Si8Ge3C3Sn2 (Pm)

Si8Ge3C3Sn2 was modelled from Si4C3Sn (R3m; itself made from Si by substitution) by replacing 50% of the C by Ge in an ordered pattern.

VASP relaxed the cell in r2SCAN, with PBE PAW potentials (C, Si, Ge_d, Sn_d), a 520 eV cutoff, Gaussian smearing of 0.1 eV. A copy was also relaxed with PBEsol (GPAW) and the machine-learned potential PET-OMat-S.

Computing times, on virtual CPUs of a shared AMD EPYC server
Method | k-points | One run
r2SCAN (VASP) | 10×6×3 | not given
r2SCAN (GPAW) | 10×6×3 | 6.3 min on 8 CPUs
PBEsol (GPAW) | 10×6×3 | 3.2 min on 8 CPUs
SCAN (VASP) | 10×6×3 | not given
SCAN+rVV10 (VASP) | 10×6×3 | not given
PET-OMat-S | n/a | under 1 s on 1 CPU
One run is the wall time to compute the 16-atom cell from scratch, at fixed geometry with those k-points, plus any analysis of its bands, orbitals and charges, which differs between methods.

The formation energy's elemental references include diamond-cubic C. The density of states is a broadened average over interpolated bands, and can be 20% or more from the value at the Fermi level itself.

The crystal is monoclinic (Pm). Its primitive cell in POSCAR format:
Si8Ge3C3Sn2
1.0
3.6624 0 0
0 -6.4519 -0.0255
0 2.1007 -12.1276
Ge C Si Sn
3 3 8 2
Direct
0.5 0.8797 0.1399
0.5 0.6322 0.3734
0.5 0.1155 0.8637
0 0.3766 0.1464
0 0.1395 0.3708
0 0.6031 0.8622
0 0.1055 0.2065
0.5 0.527 0.1856
0 0.8602 0.4234
0.5 0.2887 0.4267
0.5 0.063 0.6762
0 0.5575 0.7026
0 0.8652 0.6174
0.5 0.3763 0.6195
0 0.3385 0.9595
0.5 0.7714 0.9261

Property | Method and value
Formation energy (eV/atom) | r2SCAN gives 0.365, PBEsol gives 0.364, PET-OMat-S gives 0.357
Volume per atom (Å³) | r2SCAN gives 17.92, PBEsol gives 17.82, PET-OMat-S gives 18.25
Bulk modulus (GPa) | PET-OMat-S gives 90
Density of states within 0.4 eV of E_F (states/eV per atom) | r2SCAN gives 0.10, PBEsol gives 0.15

It has no band gap in r2SCAN. The tight-binding model GFN1-xTB has no result, as it relaxes the crystal to another structure.

At 0 K, PET-OMat-S finds no imaginary vibration in a supercell of 64 atoms. In r2SCAN it is unstable against its elements.